Relaxed structures: CdHgZn2S4

In CdHgZn2S4, a fraction x of the Zn atoms was replaced by Be. Every composition used one cell of 24 atoms with 6 of these sites, and the atoms and the lattice relaxed.

Cd3Hg3Be2Zn4S12 (Cm), relaxed in PBE (GPAW):
{"group": "Cm", "cell": {"a": 6.816, "b": 11.804, "c": 13.159, "beta": 90.12}, "sites": [["Be", "2a", 0.1734, 0.5, 0.7654], ["Be", "2a", 0.4982, 0.5, 0.9885], ["Cd", "2a", 0.323, 0, 0.2391], ["Cd", "4b", 0.3375, 0.3355, 0.2391], ["Hg", "2a", 0.4931, 0.5, 0.5172], ["Hg", "4b", 0.0035, 0.3367, 0.5205], ["S", "2a", 0.1888, 0.5, 0.9284], ["S", "2a", 0.328, 0, 0.4309], ["S", "2a", 0.477, 0.5, 0.7094], ["S", "2a", 0.4957, 0.5, 0.149], ["S", "4b", 0.0005, 0.3348, 0.1642], ["S", "4b", 0.013, 0.3449, 0.7143], ["S", "4b", 0.1549, 0.1554, 0.941], ["S", "4b", 0.3354, 0.3301, 0.4307], ["Zn", "4b", 0.0013, 0.3352, 0.9876], ["Zn", "4b", 0.1653, 0.1644, 0.7637]]}

CdHgBeZnS4 (Cm), relaxed in PBE (GPAW):
{"group": "Cm", "cell": {"a": 6.749, "b": 11.694, "c": 13.098, "beta": 90.12}, "sites": [["Be", "2a", 0.0069, 0, 0.7684], ["Be", "4b", 0.1651, 0.1664, 0.9897], ["Cd", "2a", 0.329, 0, 0.2366], ["Cd", "4b", 0.3345, 0.3286, 0.2368], ["Hg", "2a", 0.1732, 0.5, 0.5226], ["Hg", "4b", 0.1634, 0.1632, 0.5195], ["S", "2a", 0.0229, 0, 0.9321], ["S", "2a", 0.1689, 0.5, 0.1634], ["S", "2a", 0.191, 0.5, 0.7171], ["S", "2a", 0.3392, 0, 0.4284], ["S", "4b", 0.1561, 0.1547, 0.7123], ["S", "4b", 0.164, 0.165, 0.1491], ["S", "4b", 0.3296, 0.3308, 0.4287], ["S", "4b", 0.4878, 0.1784, 0.9444], ["Zn", "2a", 0.1703, 0.5, 0.987], ["Zn", "4b", 0.4988, 0.169, 0.7667]]}

Cd3Hg3Be5ZnS12 (P31m), relaxed in PBE (GPAW):
{"group": "P31m", "cell": {"a": 6.612, "c": 13.01}, "sites": [["Be", "2b", "1/3", "2/3", 0.9833], ["Be", "3c", 0, 0.3404, 0.7703], ["Cd", "3c", 0, 0.6585, 0.2377], ["Hg", "1a", 0, 0, 0.5304], ["Hg", "2b", "1/3", "2/3", 0.5272], ["S", "1a", 0, 0, 0.159], ["S", "1a", 0, 0, 0.7247], ["S", "2b", "1/3", "2/3", 0.1432], ["S", "2b", "1/3", "2/3", 0.7203], ["S", "3c", 0, 0.3568, 0.9311], ["S", "3c", 0, 0.6674, 0.4295], ["Zn", "1a", 0, 0, 0.9822]]}

CdHgBe2S4 (P3m1), relaxed in r2SCAN (VASP):
{"group": "P3m1", "cell": {"a": 3.751, "c": 12.919}, "sites": [["Be", "1a", 0, 0, 0.9842], ["Be", "1b", "1/3", "2/3", 0.7723], ["Cd", "1c", "2/3", "1/3", 0.2367], ["Hg", "1a", 0, 0, 0.5303], ["S", "1a", 0, 0, 0.1429], ["S", "1a", 0, 0, 0.722], ["S", "1b", "1/3", "2/3", 0.9334], ["S", "1c", "2/3", "1/3", 0.4281]]}

CdHgBe2S4 (P3m1), relaxed in PBE (GPAW):
{"group": "P3m1", "cell": {"a": 3.779, "c": 12.952}, "sites": [["Be", "1a", 0, 0, 0.016], ["Be", "1b", "1/3", "2/3", 0.2273], ["Cd", "1c", "2/3", "1/3", 0.7644], ["Hg", "1a", 0, 0, 0.4705], ["S", "1a", 0, 0, 0.2768], ["S", "1a", 0, 0, 0.8568], ["S", "1b", "1/3", "2/3", 0.0657], ["S", "1c", "2/3", "1/3", 0.5725]]}
